Relaxed structures: AuCuSnBi

In AuCuSnBi, every Sn atom was replaced by In or Sb. Each began in the structure of AuCuSnBi, and the atoms and the lattice relaxed within its symmetry.

AuCuSnBi (P3m1), relaxed in PBEsol (VASP):
{"group": "P3m1", "cell": {"a": 4.365, "c": 5.268}, "sites": [["Au", "1a", 0, 0, 0.5092], ["Bi", "1b", "1/3", "2/3", 0.227], ["Cu", "1a", 0, 0, 0.9986], ["Sn", "1c", "2/3", "1/3", 0.7652]]}

AuCuSnBi (P3m1), relaxed in WC (Quantum ESPRESSO):
{"group": "P3m1", "cell": {"a": 4.368, "c": 5.279}, "sites": [["Au", "1a", 0, 0, 0.5092], ["Bi", "1b", "1/3", "2/3", 0.226], ["Cu", "1a", 0, 0, 0.9985], ["Sn", "1c", "2/3", "1/3", 0.7663]]}

AuCuSbBi (P3m1), relaxed in WC (Quantum ESPRESSO):
{"group": "P3m1", "cell": {"a": 4.388, "c": 5.285}, "sites": [["Au", "1a", 0, 0, 0.5046], ["Bi", "1b", "1/3", "2/3", 0.2286], ["Cu", "1a", 0, 0, 0.9949], ["Sb", "1c", "2/3", "1/3", 0.7719]]}

AuCuSbBi (P3m1), relaxed in r2SCAN (VASP):
{"group": "P3m1", "cell": {"a": 4.406, "c": 5.338}, "sites": [["Au", "1a", 0, 0, 0.5043], ["Bi", "1b", "1/3", "2/3", 0.2278], ["Cu", "1a", 0, 0, 0.9934], ["Sb", "1c", "2/3", "1/3", 0.7744]]}
